Relaxed structures from a DFT study of Si on Ta's site in Ta3N5 (Cmcm)

They can include metastable forms and reference structures, such as a clean host or a free molecule. Learned potentials proposed many of the starting structures, and made any amorphous part.

A periodic cell (N50SiTa29, charge +3), relaxed in HSE06:
80
Lattice="0 -10.2616 0 0 0 10.2984 -9.6807 -5.1308 0" pbc="T T T"
Ta -7.71 -11.65 0.61
Ta -3.884 -11.636 0.626
Ta -5.795 -6.511 0.629
Ta -1.965 -6.519 0.613
N 0 -7.13 0.733
Ta -9.679 -6.517 0.679
N -5.816 -12.263 0.776
N -7.747 -7.126 0.775
N -3.865 -7.13 0.773
N -1.94 -1.993 0.777
N -7.68 -9.813 1.238
N -3.84 -9.794 1.231
N -0.003 -9.778 1.217
N -5.84 -4.664 1.23
N -2.008 -4.678 1.237
Ta -0.007 -8.178 2.458
N -0.002 -2.506 2.544
N -7.774 -12.683 2.594
Ta -7.665 -8.306 2.558
Ta -3.861 -8.273 2.589
N -5.778 -7.61 2.577
N -1.911 -7.542 2.587
Ta -2.034 -3.173 2.557
Ta -5.843 -3.147 2.591
N -3.911 -2.48 2.587
N 0.001 -9.94 3.918
N -3.837 -9.79 3.947
N -5.855 -4.662 3.948
N -7.769 -9.78 3.96
N -1.9 -4.646 3.959
N -5.829 -12.248 4.407
N -7.715 -7.125 4.364
N -3.853 -7.117 4.398
N -1.965 -1.988 4.37
Ta 0 -1.69 4.376
N -0.004 -7.239 4.492
Ta -1.954 -6.493 4.55
Ta -7.722 -11.628 4.557
Ta -3.892 -11.643 4.553
Ta -5.784 -6.514 4.564
N -9.679 -15.085 5.168
Ta -7.699 -8.877 5.798
Ta -3.79 -8.898 5.776
Ta -5.888 -3.765 5.778
Ta -1.981 -3.746 5.798
N -7.812 -13.412 5.948
N -5.787 -8.294 5.929
N -1.866 -8.281 5.948
Si -0.001 -8.295 5.933
N -3.885 -3.17 5.923
N -9.673 -8.118 5.972
N -3.838 -10.753 6.376
N -7.728 -10.723 6.385
N -5.832 -5.623 6.38
N -1.965 -5.592 6.383
N -9.679 -12.962 7.641
N -5.807 -12.954 7.719
Ta -7.672 -12.255 7.74
Ta -3.87 -12.276 7.727
N -3.863 -7.824 7.731
Ta -5.79 -7.149 7.731
Ta -1.99 -7.122 7.741
N -7.72 -7.854 7.777
N -1.949 -2.713 7.767
Ta -9.672 -7.311 7.97
N -9.678 -5.661 9.016
N -3.871 -10.761 9.1
N -7.699 -10.745 9.101
N -5.807 -5.632 9.1
N -1.968 -5.611 9.1
N -7.763 -13.42 9.519
N -1.908 -8.286 9.523
N -3.906 -3.173 9.546
Ta -9.68 -14.034 9.622
N -9.677 -8.354 9.584
N -5.767 -8.303 9.555
Ta -7.65 -8.911 9.71
Ta -3.846 -8.913 9.697
Ta -5.831 -3.786 9.699
Ta -2.027 -3.779 9.713

A periodic cell (N50SiTa29, charge +2, net moment 1 μB), relaxed in HSE06:
80
Lattice="0 -10.2616 0 0 0 10.2984 -9.6807 -5.1308 0" pbc="T T T"
Ta -7.735 -11.66 0.624
Ta -3.887 -11.641 0.629
Ta -5.79 -6.516 0.631
Ta -1.938 -6.53 0.625
N 0 -7.157 0.742
Ta -9.678 -6.527 0.676
N -5.823 -12.266 0.775
N -7.74 -7.127 0.769
N -3.857 -7.132 0.774
N -1.946 -1.994 0.77
N -7.699 -9.815 1.24
N -3.843 -9.796 1.234
N -0.002 -9.795 1.196
N -5.84 -4.666 1.232
N -1.987 -4.681 1.238
Ta -0.008 -8.243 2.539
N -0.002 -2.475 2.53
N -7.777 -12.674 2.595
Ta -7.684 -8.296 2.561
Ta -3.858 -8.268 2.589
N -5.78 -7.611 2.575
N -1.907 -7.535 2.592
Ta -2.016 -3.162 2.56
Ta -5.847 -3.142 2.593
N -3.908 -2.478 2.581
N 0 -9.908 3.857
N -3.839 -9.788 3.947
N -5.847 -4.659 3.949
N -7.787 -9.783 3.957
N -1.886 -4.649 3.955
N -5.824 -12.239 4.404
N -7.717 -7.143 4.355
N -3.859 -7.108 4.397
Ta -9.678 -6.715 4.377
N -1.962 -2.008 4.359
N -0.004 -7.25 4.511
Ta -7.725 -11.63 4.567
Ta -3.878 -11.644 4.552
Ta -5.797 -6.511 4.561
Ta -1.953 -6.495 4.558
N -0.003 -9.983 5.199
Ta -7.717 -8.864 5.786
Ta -3.796 -8.893 5.774
Ta -5.881 -3.759 5.779
Ta -1.962 -3.732 5.785
N -7.79 -13.392 5.947
Si -0.002 -8.362 5.922
N -5.794 -8.291 5.928
N -1.888 -8.259 5.949
N -3.877 -3.165 5.923
N -9.673 -8.079 5.972
N -3.832 -10.751 6.376
N -7.739 -10.712 6.388
N -5.841 -5.62 6.38
N -1.949 -5.58 6.386
N -9.679 -12.981 7.626
N -5.804 -12.953 7.723
Ta -7.68 -12.26 7.732
Ta -3.866 -12.278 7.729
N -3.868 -7.821 7.736
Ta -5.794 -7.149 7.732
Ta -1.983 -7.126 7.731
N -7.72 -7.856 7.781
N -1.95 -2.713 7.771
Ta -9.672 -7.307 7.965
N -9.677 -5.659 9
N -7.712 -10.751 9.101
N -3.873 -10.761 9.1
N -5.804 -5.632 9.101
N -1.956 -5.617 9.101
N -7.762 -13.423 9.513
N -1.91 -8.289 9.517
N -3.905 -3.177 9.548
Ta 0.001 -8.905 9.64
N -9.678 -8.362 9.581
N -5.768 -8.307 9.556
Ta -7.656 -8.922 9.709
Ta -3.845 -8.911 9.699
Ta -5.833 -3.784 9.701
Ta -2.022 -3.79 9.714

A periodic cell (N50SiTa29, charge +1), relaxed in HSE06:
80
Lattice="0 -10.2616 0 0 0 10.2984 -9.6807 -5.1308 0" pbc="T T T"
Ta -7.731 -11.639 0.607
Ta -3.863 -11.625 0.631
Ta -9.674 -6.577 0.645
Ta -5.807 -6.498 0.626
Ta -1.936 -6.51 0.608
N -9.678 -12.389 0.685
N -5.813 -12.233 0.768
N -7.728 -7.125 0.791
N -3.863 -7.102 0.769
N -1.95 -1.999 0.787
N -7.758 -9.794 1.209
N -3.861 -9.767 1.23
N -1.92 -4.662 1.208
N -5.821 -4.637 1.23
N -0.005 -10 1.716
N 0 -2.569 2.537
N -7.769 -12.598 2.596
Ta -7.76 -8.287 2.591
Ta -3.87 -8.23 2.59
Ta -0.003 -8.189 2.592
N -5.777 -7.584 2.594
N -1.906 -7.461 2.594
Ta -1.93 -3.155 2.589
Ta -5.822 -3.102 2.593
N -3.903 -2.444 2.597
N -9.68 -15.21 3.154
N -3.839 -9.771 3.938
N -5.833 -4.641 3.942
N -7.826 -9.809 3.953
N -1.851 -4.675 3.953
N -5.834 -12.232 4.427
N -7.738 -7.105 4.357
N -3.845 -7.103 4.421
N -1.937 -1.975 4.362
Ta -3.853 -11.632 4.529
Ta -5.818 -6.502 4.538
Ta -9.674 -6.421 4.533
Ta -7.742 -11.68 4.583
N -0.002 -7.46 4.599
Ta -1.934 -6.546 4.577
Ta -7.752 -8.859 5.748
Ta -1.927 -3.726 5.746
Ta -3.829 -8.891 5.769
Ta -5.847 -3.753 5.774
N -5.823 -8.277 5.924
N -9.675 -8.111 5.907
N -3.85 -3.151 5.919
N -7.779 -13.449 5.995
Si -0.001 -8.646 6.025
N -1.901 -8.317 5.998
N -9.68 -5.315 6.13
N -7.733 -10.713 6.379
N -3.855 -10.734 6.366
N -5.821 -5.601 6.369
N -1.952 -5.583 6.377
N -5.765 -12.9 7.712
Ta -7.616 -12.234 7.708
Ta -3.819 -12.241 7.715
N 0 -7.856 7.66
N -3.911 -7.775 7.722
N -7.786 -7.748 7.728
Ta -5.846 -7.114 7.712
Ta -2.053 -7.104 7.709
Ta -9.672 -6.99 7.714
N -1.888 -2.609 7.723
N -7.764 -10.722 9.084
N -3.868 -10.732 9.101
N -5.802 -5.604 9.099
N -1.913 -5.591 9.084
N 0 -0.384 9.195
Ta 0 -8.726 9.436
N -7.711 -13.403 9.498
N -5.823 -8.279 9.527
N -1.963 -8.269 9.5
N -9.679 -8.192 9.501
N -3.856 -3.15 9.524
Ta -7.752 -8.878 9.686
Ta -3.892 -8.884 9.701
Ta -5.79 -3.758 9.704
Ta -1.937 -3.747 9.688

A periodic cell (N50SiTa29, net moment 1 μB), relaxed in HSE06:
80
Lattice="0 -10.2616 0 0 0 10.2984 -9.6807 -5.1308 0" pbc="T T T"
Ta -7.737 -11.63 0.626
Ta -3.882 -11.639 0.593
Ta -9.678 -6.502 0.596
Ta -5.792 -6.511 0.594
Ta -1.936 -6.501 0.627
N -5.807 -12.246 0.77
N -7.74 -7.108 0.76
N -3.874 -7.117 0.766
N 0 -7.095 0.765
N -1.942 -1.977 0.764
N -7.743 -9.768 1.216
N -3.878 -9.79 1.208
N -5.808 -4.659 1.208
N -1.94 -4.637 1.219
N -0.005 -9.8 1.251
Ta -0.012 -8.296 2.549
N -7.75 -12.709 2.567
Ta -3.865 -8.269 2.574
Ta -7.744 -8.239 2.563
N -5.794 -7.58 2.583
N -1.936 -7.581 2.563
Ta -5.839 -3.137 2.574
Ta -1.954 -3.105 2.565
N -3.892 -2.447 2.589
N -0.001 -2.42 2.591
N -7.766 -9.777 3.923
N -3.834 -9.798 3.933
N -5.843 -4.667 3.932
N -1.91 -4.649 3.927
N -9.675 -14.838 4.026
N -0.003 -6.935 4.271
N -5.838 -12.275 4.42
N -7.729 -7.12 4.386
N -3.848 -7.145 4.416
N -1.95 -1.988 4.387
Ta -3.878 -11.653 4.527
Ta -9.676 -6.511 4.518
Ta -5.795 -6.516 4.536
Ta -7.725 -11.603 4.553
Ta -1.952 -6.474 4.559
Si -9.679 -14.241 5.686
Ta -7.719 -8.867 5.777
Ta -3.766 -8.899 5.775
Ta -5.925 -3.766 5.774
Ta -1.963 -3.737 5.778
N -8.026 -13.455 5.894
N -5.757 -8.324 5.906
N -1.642 -8.321 5.897
N -9.676 -8.234 5.884
N -3.918 -3.19 5.9
N -3.825 -10.752 6.363
N -7.702 -10.737 6.366
N -9.675 -5.581 6.366
N -5.854 -5.621 6.362
N -1.982 -5.604 6.369
N -5.861 -12.993 7.664
Ta -3.888 -12.302 7.695
N -3.813 -7.868 7.668
N -7.732 -7.811 7.7
Ta -5.774 -7.175 7.703
Ta -9.673 -7.07 7.678
N -1.942 -2.677 7.696
Ta -7.799 -12.258 7.752
Ta -1.86 -7.13 7.753
N -9.674 -12.813 7.948
N -3.893 -10.757 9.069
N -7.743 -10.73 9.092
N -9.677 -5.591 9.095
N -5.78 -5.626 9.067
N -1.931 -5.6 9.092
N -5.797 -8.282 9.506
N -3.88 -3.151 9.506
N 0 -3.137 9.518
N -7.722 -13.415 9.566
N -1.951 -8.288 9.563
Ta -7.758 -8.878 9.677
Ta -3.867 -8.904 9.676
Ta 0 -8.856 9.688
Ta -5.814 -3.776 9.679
Ta -1.931 -3.751 9.679

A periodic cell (N50SiTa29, charge -1), relaxed in HSE06:
80
Lattice="0 -10.2616 0 0 0 10.2984 -9.6807 -5.1308 0" pbc="T T T"
Ta -7.734 -11.633 0.625
Ta -3.878 -11.637 0.595
Ta -9.679 -6.488 0.613
Ta -5.797 -6.51 0.597
Ta -1.938 -6.504 0.625
N -5.801 -12.245 0.766
N -7.742 -7.108 0.762
N -3.88 -7.118 0.764
N -0.001 -7.09 0.766
N -1.942 -1.977 0.763
N -7.736 -9.77 1.216
N -3.881 -9.789 1.21
N -5.805 -4.659 1.208
N -1.95 -4.641 1.216
N 0 -9.793 1.257
N -7.731 -12.716 2.55
Ta -3.872 -8.268 2.584
Ta -0.014 -8.251 2.59
Ta -7.742 -8.241 2.577
N -5.797 -7.567 2.583
N -1.956 -7.59 2.552
Ta -5.835 -3.136 2.586
Ta -1.964 -3.111 2.582
N -3.89 -2.435 2.584
N -0.003 -2.427 2.589
N -7.706 -9.766 3.933
N -3.848 -9.801 3.935
N -5.834 -4.669 3.933
N -1.973 -4.636 3.931
N -9.679 -14.842 4.029
N -0.001 -6.934 4.206
N -5.85 -12.282 4.421
N -7.726 -7.106 4.383
N -3.835 -7.149 4.416
N -1.954 -1.977 4.386
Ta -3.898 -11.655 4.538
Ta -7.801 -11.625 4.534
Ta -9.677 -6.512 4.52
Ta -5.779 -6.52 4.541
Ta -1.878 -6.495 4.536
Si -0.001 -9.091 5.683
Ta -7.715 -8.88 5.761
Ta -3.742 -8.891 5.772
Ta -5.941 -3.761 5.775
Ta -1.963 -3.749 5.762
N -7.991 -13.478 5.911
N -5.761 -8.318 5.913
N -1.681 -8.345 5.911
N -9.676 -8.231 5.883
N -3.911 -3.188 5.911
N -3.831 -10.751 6.363
N -7.755 -10.743 6.36
N -9.679 -5.571 6.364
N -5.84 -5.621 6.365
N -1.92 -5.613 6.36
N -5.857 -12.984 7.669
Ta -7.796 -12.268 7.734
Ta -3.875 -12.302 7.696
N -3.817 -7.857 7.677
N -7.734 -7.804 7.707
Ta -5.781 -7.172 7.701
Ta -9.67 -7.067 7.676
Ta -1.86 -7.139 7.738
N -1.936 -2.669 7.702
N -9.675 -12.84 7.934
N -3.889 -10.753 9.068
N -7.745 -10.733 9.087
N -9.676 -5.592 9.097
N -5.785 -5.621 9.07
N -1.931 -5.602 9.088
N -9.679 -8.274 9.519
N -5.798 -8.283 9.507
N -3.877 -3.152 9.505
N -7.722 -13.413 9.566
N -1.951 -8.286 9.565
Ta -7.761 -8.881 9.677
Ta -3.869 -8.902 9.679
Ta 0 -8.858 9.694
Ta -5.814 -3.771 9.682
Ta -1.925 -3.751 9.681

A periodic cell (N50SiTa29, charge +3), relaxed in DD-RSH-CAM:
80
Lattice="0 -10.2616 0 0 0 10.2984 -9.6807 -5.1308 0" pbc="T T T"
Ta -7.708 -11.648 0.612
Ta -3.884 -11.636 0.627
Ta -5.79 -6.511 0.63
Ta -1.963 -6.518 0.617
N -9.678 -12.262 0.747
Ta -9.677 -6.526 0.674
N -5.816 -12.265 0.777
N -7.742 -7.128 0.775
N -3.862 -7.132 0.774
N -1.941 -1.995 0.779
N -7.674 -9.812 1.236
N -3.839 -9.795 1.228
N -0.002 -9.783 1.212
N -5.84 -4.665 1.228
N -2.011 -4.678 1.236
Ta -0.003 -8.188 2.458
N -9.679 -7.633 2.542
N -7.769 -12.689 2.595
Ta -7.659 -8.309 2.56
Ta -3.856 -8.277 2.59
N -5.772 -7.615 2.576
N -1.908 -7.547 2.588
Ta -5.841 -3.151 2.593
Ta -2.034 -3.176 2.56
N -3.909 -2.483 2.586
N -9.68 -15.073 3.926
N -3.836 -9.791 3.949
N -7.768 -9.782 3.961
N -5.852 -4.663 3.951
N -1.899 -4.648 3.962
N -5.828 -12.251 4.407
N -7.71 -7.126 4.362
N -3.85 -7.12 4.397
Ta -9.678 -6.818 4.381
N -1.966 -1.989 4.369
N -0.002 -7.239 4.497
Ta -7.722 -11.629 4.556
Ta -3.89 -11.643 4.554
Ta -5.782 -6.514 4.565
Ta -1.95 -6.496 4.55
N -9.68 -15.084 5.162
Ta -7.702 -8.876 5.798
Ta -3.791 -8.898 5.776
Ta -5.89 -3.763 5.779
Ta -1.983 -3.745 5.8
N -7.813 -13.409 5.949
N -5.788 -8.291 5.933
Si -0.002 -8.293 5.928
N -3.887 -3.166 5.927
N -1.869 -8.279 5.95
N -9.674 -8.118 5.973
N -3.839 -10.751 6.377
N -7.725 -10.722 6.384
N -5.835 -5.621 6.38
N -1.969 -5.592 6.382
N -0.001 -7.835 7.632
N -5.812 -12.952 7.719
Ta -7.675 -12.251 7.738
Ta -3.875 -12.272 7.727
N -3.865 -7.821 7.731
Ta -5.792 -7.145 7.729
Ta -1.993 -7.118 7.738
N -7.722 -7.848 7.777
N -1.955 -2.706 7.768
Ta -9.675 -7.306 7.971
N 0.001 -0.52 9.015
N -3.871 -10.76 9.102
N -7.702 -10.745 9.102
N -5.809 -5.631 9.101
N -1.968 -5.612 9.102
N -7.766 -13.417 9.516
N -1.91 -8.284 9.521
N -3.909 -3.172 9.544
Ta -0.001 -8.901 9.62
N -5.769 -8.302 9.552
N 0.001 -3.226 9.576
Ta -7.653 -8.911 9.704
Ta -3.848 -8.912 9.695
Ta -5.834 -3.786 9.697
Ta -2.03 -3.78 9.709

A periodic cell (N50SiTa29, charge +2, net moment 1 μB), relaxed in DD-RSH-CAM:
80
Lattice="0 -10.2616 0 0 0 10.2984 -9.6807 -5.1308 0" pbc="T T T"
Ta -7.735 -11.661 0.625
Ta -3.887 -11.641 0.63
Ta -5.79 -6.516 0.633
Ta -1.937 -6.53 0.626
N 0 -7.158 0.743
Ta -9.678 -6.528 0.68
N -5.824 -12.267 0.776
N -7.74 -7.129 0.77
N -3.857 -7.133 0.775
N -1.946 -1.995 0.772
N -7.698 -9.816 1.239
N -3.843 -9.797 1.233
N -0.002 -9.796 1.197
N -5.84 -4.668 1.232
N -1.987 -4.681 1.238
Ta -0.009 -8.245 2.539
N -0.002 -2.474 2.532
N -7.778 -12.676 2.595
Ta -7.684 -8.299 2.561
Ta -3.858 -8.271 2.589
N -5.78 -7.613 2.574
N -1.907 -7.535 2.592
Ta -2.017 -3.164 2.561
Ta -5.848 -3.144 2.593
N -3.909 -2.48 2.581
N 0 -9.908 3.858
N -3.84 -9.789 3.947
N -5.846 -4.66 3.949
N -7.785 -9.784 3.957
N -1.887 -4.65 3.955
N -5.824 -12.241 4.403
N -7.717 -7.143 4.354
N -3.859 -7.11 4.395
Ta -9.678 -6.713 4.375
N -1.963 -2.008 4.358
N -0.004 -7.251 4.511
Ta -7.724 -11.63 4.566
Ta -3.878 -11.644 4.551
Ta -5.797 -6.512 4.561
Ta -1.953 -6.495 4.557
N -0.003 -9.979 5.197
Ta -7.717 -8.863 5.787
Ta -3.795 -8.893 5.775
Ta -5.883 -3.759 5.78
Ta -1.962 -3.731 5.785
N -7.792 -13.392 5.947
Si -0.002 -8.361 5.919
N -5.794 -8.289 5.929
N -1.887 -8.259 5.949
N -3.877 -3.164 5.925
N -9.672 -8.075 5.973
N -7.738 -10.71 6.388
N -3.833 -10.75 6.375
N -5.841 -5.619 6.38
N -1.95 -5.579 6.385
N -9.679 -12.983 7.622
N -5.805 -12.951 7.722
Ta -7.68 -12.258 7.731
Ta -3.866 -12.276 7.728
N -3.866 -7.819 7.736
Ta -5.793 -7.147 7.732
Ta -1.982 -7.124 7.729
N -7.719 -7.854 7.782
N -1.95 -2.71 7.771
Ta -9.672 -7.305 7.967
N -9.677 -5.659 9.003
N -7.712 -10.751 9.101
N -3.872 -10.761 9.1
N -5.804 -5.632 9.101
N -1.956 -5.617 9.101
N -7.763 -13.422 9.511
N -1.909 -8.287 9.515
N -3.906 -3.176 9.547
Ta 0 -8.907 9.639
N -9.677 -8.362 9.58
N -5.767 -8.307 9.555
Ta -7.654 -8.922 9.708
Ta -3.844 -8.911 9.697
Ta -5.834 -3.784 9.7
Ta -2.024 -3.79 9.713

A periodic cell (N50SiTa29, charge +1), relaxed in DD-RSH-CAM:
80
Lattice="0 -10.2616 0 0 0 10.2984 -9.6807 -5.1308 0" pbc="T T T"
Ta -7.732 -11.641 0.607
Ta -3.863 -11.626 0.633
Ta -9.673 -6.579 0.649
Ta -5.805 -6.498 0.626
Ta -1.935 -6.513 0.608
N -9.678 -12.399 0.679
N -5.814 -12.235 0.769
N -7.727 -7.126 0.793
N -3.862 -7.104 0.77
N -1.951 -2.001 0.789
N -7.759 -9.797 1.21
N -3.862 -9.768 1.23
N -1.92 -4.665 1.209
N -5.82 -4.638 1.23
N -0.006 -10.006 1.728
N 0 -2.576 2.533
N -7.772 -12.597 2.596
Ta -7.761 -8.29 2.591
Ta -3.872 -8.231 2.59
Ta -0.003 -8.195 2.592
N -5.775 -7.586 2.595
N -1.904 -7.459 2.594
Ta -1.928 -3.158 2.589
Ta -5.821 -3.103 2.594
N -3.904 -2.445 2.598
N 0.001 -10.084 3.153
N -3.838 -9.772 3.938
N -5.833 -4.642 3.942
N -7.824 -9.81 3.954
N -1.851 -4.675 3.953
N -5.834 -12.234 4.426
N -7.738 -7.106 4.355
N -3.845 -7.106 4.42
N -1.937 -1.976 4.36
Ta -3.851 -11.632 4.528
Ta -5.82 -6.502 4.538
Ta -9.674 -6.417 4.54
Ta -7.741 -11.682 4.582
N -0.003 -7.465 4.603
Ta -1.935 -6.548 4.576
Ta -7.752 -8.858 5.747
Ta -1.927 -3.725 5.745
Ta -3.829 -8.89 5.769
Ta -5.847 -3.751 5.774
N -5.826 -8.275 5.926
N -9.675 -8.104 5.911
N -3.847 -3.149 5.921
N -7.776 -13.446 5.997
Si -0.002 -8.64 6.025
N -1.904 -8.314 6
N 0.001 -0.173 6.122
N -7.731 -10.711 6.378
N -3.854 -10.732 6.366
N -5.823 -5.599 6.369
N -1.955 -5.581 6.376
N -0.001 -7.858 7.65
N -5.762 -12.895 7.71
Ta -7.609 -12.231 7.705
Ta -3.816 -12.238 7.715
N -3.914 -7.771 7.72
N -7.787 -7.747 7.731
Ta -5.848 -7.111 7.712
Ta -2.06 -7.101 7.706
Ta -9.672 -6.994 7.725
N -1.887 -2.607 7.726
N -7.762 -10.721 9.083
N -3.868 -10.731 9.102
N -5.801 -5.603 9.1
N -1.915 -5.59 9.084
N 0 -0.382 9.2
Ta -0.001 -8.723 9.422
N -7.708 -13.402 9.492
N -5.823 -8.278 9.526
N -1.965 -8.267 9.495
N -9.679 -8.19 9.502
N -3.857 -3.149 9.523
Ta -7.75 -8.88 9.687
Ta -3.892 -8.883 9.701
Ta -5.791 -3.758 9.704
Ta -1.939 -3.748 9.69

A periodic cell (N50SiTa29, net moment 1 μB), relaxed in DD-RSH-CAM:
80
Lattice="0 -10.2616 0 0 0 10.2984 -9.6807 -5.1308 0" pbc="T T T"
Ta -7.736 -11.631 0.628
Ta -3.881 -11.64 0.594
Ta -9.677 -6.504 0.599
Ta -5.791 -6.512 0.595
Ta -1.935 -6.501 0.629
N -5.806 -12.246 0.771
N -7.74 -7.109 0.762
N -3.874 -7.118 0.767
N 0 -7.096 0.765
N -1.942 -1.978 0.766
N -7.742 -9.77 1.215
N -3.877 -9.791 1.207
N -5.809 -4.66 1.206
N -1.942 -4.639 1.218
N -0.006 -9.801 1.252
N -7.75 -12.711 2.566
Ta -3.865 -8.272 2.574
Ta -0.012 -8.3 2.551
Ta -7.743 -8.242 2.564
N -5.794 -7.583 2.582
N -1.936 -7.582 2.563
Ta -5.839 -3.14 2.574
Ta -1.954 -3.109 2.565
N -3.892 -2.449 2.589
N -0.001 -2.42 2.592
N -7.766 -9.778 3.923
N -3.835 -9.798 3.933
N -5.841 -4.667 3.932
N -1.907 -4.649 3.927
N -9.675 -14.837 4.031
N -0.002 -6.94 4.273
N -5.838 -12.277 4.42
N -7.728 -7.12 4.385
N -3.846 -7.147 4.415
N -1.95 -1.988 4.386
Ta -3.878 -11.653 4.525
Ta -9.676 -6.511 4.516
Ta -5.794 -6.515 4.534
Ta -7.727 -11.604 4.551
Ta -1.949 -6.475 4.557
Si 0.001 -9.108 5.688
Ta -7.72 -8.867 5.779
Ta -3.766 -8.899 5.777
Ta -5.928 -3.765 5.777
Ta -1.963 -3.737 5.779
N -8.024 -13.458 5.897
N -5.758 -8.323 5.908
N -1.644 -8.323 5.9
N -9.676 -8.23 5.884
N -3.916 -3.188 5.902
N -3.827 -10.752 6.363
N -7.703 -10.736 6.365
N -9.677 -5.575 6.367
N -5.853 -5.62 6.361
N -1.985 -5.604 6.368
N -5.861 -12.991 7.663
Ta -7.799 -12.257 7.75
Ta -3.887 -12.298 7.695
N -3.814 -7.866 7.668
N -7.732 -7.809 7.7
Ta -5.775 -7.171 7.703
Ta -9.673 -7.063 7.678
Ta -1.86 -7.13 7.75
N -1.941 -2.675 7.696
N -9.674 -12.816 7.944
N -3.893 -10.755 9.069
N -7.746 -10.729 9.092
N -9.675 -5.59 9.097
N -5.779 -5.624 9.068
N -1.927 -5.6 9.092
N -5.798 -8.28 9.504
N -3.879 -3.15 9.504
N 0 -3.135 9.517
N -7.721 -13.414 9.564
N -1.951 -8.287 9.56
Ta -7.76 -8.878 9.674
Ta -3.868 -8.903 9.673
Ta 0 -8.853 9.684
Ta -5.814 -3.775 9.677
Ta -1.93 -3.751 9.677

A periodic cell (N50SiTa29, charge -1), relaxed in DD-RSH-CAM:
80
Lattice="0 -10.2616 0 0 0 10.2984 -9.6807 -5.1308 0" pbc="T T T"
Ta -7.734 -11.634 0.626
Ta -3.877 -11.638 0.596
Ta -9.679 -6.488 0.617
Ta -5.796 -6.511 0.598
Ta -1.937 -6.504 0.626
N -5.801 -12.246 0.768
N -7.742 -7.11 0.764
N -3.88 -7.119 0.765
N -0.001 -7.092 0.767
N -1.942 -1.978 0.764
N -7.736 -9.771 1.216
N -3.88 -9.79 1.209
N -5.806 -4.66 1.207
N -1.95 -4.642 1.216
N -0.001 -9.795 1.259
N -7.732 -12.719 2.549
Ta -3.872 -8.271 2.584
Ta -0.015 -8.255 2.591
Ta -7.742 -8.243 2.577
N -5.796 -7.569 2.583
N -1.956 -7.593 2.551
Ta -5.837 -3.138 2.587
Ta -1.965 -3.113 2.582
N -3.89 -2.437 2.584
N -0.003 -2.427 2.589
N -7.708 -9.767 3.933
N -3.849 -9.802 3.935
N -5.832 -4.67 3.933
N -1.971 -4.637 3.932
N -9.679 -14.84 4.037
N -0.001 -6.936 4.205
N -5.85 -12.283 4.42
N -3.834 -7.15 4.415
N -7.726 -7.106 4.381
N -1.954 -1.977 4.385
Ta -3.898 -11.655 4.536
Ta -7.802 -11.624 4.533
Ta -9.677 -6.513 4.519
Ta -5.778 -6.519 4.54
Ta -1.877 -6.494 4.536
Si -0.001 -9.092 5.686
Ta -7.715 -8.878 5.762
Ta -3.742 -8.89 5.774
Ta -5.943 -3.76 5.777
Ta -1.963 -3.748 5.763
N -7.991 -13.479 5.912
N -5.762 -8.317 5.915
N -1.681 -8.346 5.912
N -9.676 -8.225 5.883
N -3.909 -3.187 5.912
N -7.757 -10.742 6.359
N -3.831 -10.75 6.362
N -9.679 -5.567 6.365
N -5.841 -5.62 6.364
N -1.918 -5.612 6.359
N -5.858 -12.982 7.666
Ta -7.795 -12.266 7.734
Ta -3.874 -12.3 7.696
N -3.816 -7.856 7.675
N -7.734 -7.801 7.708
Ta -5.781 -7.17 7.7
Ta -9.669 -7.061 7.676
Ta -1.859 -7.137 7.737
N -1.935 -2.666 7.702
N -9.675 -12.843 7.932
N -3.888 -10.752 9.068
N -7.747 -10.733 9.087
N -9.676 -5.591 9.099
N -5.785 -5.62 9.07
N -1.93 -5.602 9.088
N -9.679 -8.274 9.518
N -5.798 -8.282 9.505
N -3.878 -3.151 9.502
N -7.722 -13.412 9.565
N -1.951 -8.286 9.563
Ta -7.762 -8.881 9.675
Ta -3.869 -8.902 9.678
Ta 0 -8.857 9.691
Ta -5.814 -3.771 9.682
Ta -1.925 -3.752 9.68
